Relaxed structures: WMoSe2Te2

A uniaxial stress strained WMoSe2Te2 along [001]. Positive strain is tensile. Indices refer to the conventional cell of the ordered crystal (Imm2). On the hexagonal axes of the simpler crystal in which Se and Te aren't told apart, [001] is of the type <10-10>. The atoms and the rest of the lattice relaxed, so that the only stress is the imposed one.

WMoSe2Te2 (Imm2), +1% uniaxial strain along [001], relaxed in PBE+D3(BJ) (VASP):
{"group": "Imm2", "cell": {"a": 3.384, "b": 26.7, "c": 5.901}, "sites": [["Mo", "2a", 0, 0, 0.3597], ["Mo", "2b", 0, 0.5, 0.3418], ["Se", "4d", 0, 0.062, 0.6842], ["Se", "4d", 0, 0.1892, 0.3185], ["Te", "4d", 0, 0.3207, 0.3143], ["Te", "4d", 0, 0.4312, 0.6831], ["W", "4d", 0, 0.2504, 0.6492]]}

WMoSe2Te2 (Imm2), +2% uniaxial strain along [001], relaxed in PBE+D3(BJ) (VASP):
{"group": "Imm2", "cell": {"a": 3.379, "b": 26.647, "c": 5.96}, "sites": [["Mo", "2a", 0, 0, 0.3599], ["Mo", "2b", 0, 0.5, 0.3406], ["Se", "4d", 0, 0.062, 0.6829], ["Se", "4d", 0, 0.1892, 0.3199], ["Te", "4d", 0, 0.3206, 0.3155], ["Te", "4d", 0, 0.4314, 0.6818], ["W", "4d", 0, 0.2504, 0.6497]]}

WMoSe2Te2 (Imm2), +3% uniaxial strain along [001], relaxed in PBE+D3(BJ) (VASP):
{"group": "Imm2", "cell": {"a": 3.373, "b": 26.598, "c": 6.018}, "sites": [["Mo", "2a", 0, 0, 0.3597], ["Mo", "2b", 0, 0.5, 0.3392], ["Se", "4d", 0, 0.062, 0.6813], ["Se", "4d", 0, 0.1893, 0.3216], ["Te", "4d", 0, 0.3205, 0.3171], ["Te", "4d", 0, 0.4316, 0.6801], ["W", "4d", 0, 0.2504, 0.6505]]}

WMoSe2Te2 (Imm2), +3% uniaxial strain along [001], other dimensions held, relaxed in PBE+D3(BJ) (VASP):
{"group": "Imm2", "cell": {"a": 3.389, "b": 26.747, "c": 6.018}, "sites": [["Mo", "2a", 0, 0, 0.3603], ["Mo", "2b", 0, 0.5, 0.3398], ["Se", "4d", 0, 0.0616, 0.6823], ["Se", "4d", 0, 0.1898, 0.3204], ["Te", "4d", 0, 0.3201, 0.3163], ["Te", "4d", 0, 0.432, 0.681], ["W", "4d", 0, 0.2504, 0.6499]]}
